Monoclinic Cu2ZnHg3B2Se8 from first principles

This crystal was built from CuHg2BSe4 (I-4) by replacing 25% of the Hg by Zn in an ordered pattern.

r2SCAN: meta-GGA DFT (VASP), gave the structure
G0W0@r2SCAN: many-body GW (VASP), at the r2SCAN geometry

Computing times, on virtual CPUs of a shared Intel Xeon server
Method | k-points | One run
r2SCAN (VASP) | 4×4×4 | not given
r2SCAN (GPAW) | 4×4×4 | 6.8 min on 8 CPUs
M05 (VASP) | 3×3×2 | not given
HSE06 (VASP) | 3×3×2 | not given
G0W0@r2SCAN (VASP) | 2×2×2 | not given
evGW0@r2SCAN (VASP) | 2×2×1 | not given
One run is the wall time to compute the 16-atom cell from scratch, at fixed geometry with those k-points, plus any analysis of its bands, orbitals and charges, which differs between methods.

The G0W0@r2SCAN gap is rough, as its basis and k-mesh aren't fully converged. Spin-orbit coupling is left out of the properties listed below, though the crystal holds Hg.

{"space_group": "C2 (No. 5)", "abc_angstrom": [8.095, 10.607, 8.099], "angles": [90, 90.04, 90], "sites": [["B", "4c", 0.2539, 0.2499, 0.2443], ["Cu", "2a", 0, 0.0053, 0], ["Cu", "2b", 0, 0.4952, 0.5], ["Se", "4c", 0.2455, 0.1254, 0.0447], ["Se", "4c", 0.27, 0.1364, 0.4524], ["Se", "4c", 0.0493, 0.3718, 0.2525], ["Se", "4c", 0.4573, 0.3663, 0.2282], ["Zn", "2a", 0, 0.5, 0], ["Hg", "2b", 0, 0.9999, 0.5], ["Hg", "4c", 0.2441, 0.25, 0.7508]]}

Property | Method and value
Band gap (eV) | r2SCAN gives 0.24, G0W0@r2SCAN gives 0.45
Formation energy (eV/atom) | r2SCAN gives −0.275
Volume per atom (Å³) | r2SCAN gives 21.73

The r2SCAN gap is so narrow that the bands may be crossed or inverted. The self-consistent evGW0@r2SCAN in the program VASP gives a band gap of 0.55 eV. M05 typically makes a semiconductor's gap 0.8 eV too wide. The hybrid M05 in the program VASP disagrees on the band gap, giving 2.06 eV. The hybrid HSE06 in the program VASP disagrees on the band gap, giving 0.95 eV.

At 0 K, the machine-learned potential MACE-MPA-0 finds no imaginary vibration in a supercell of 64 atoms.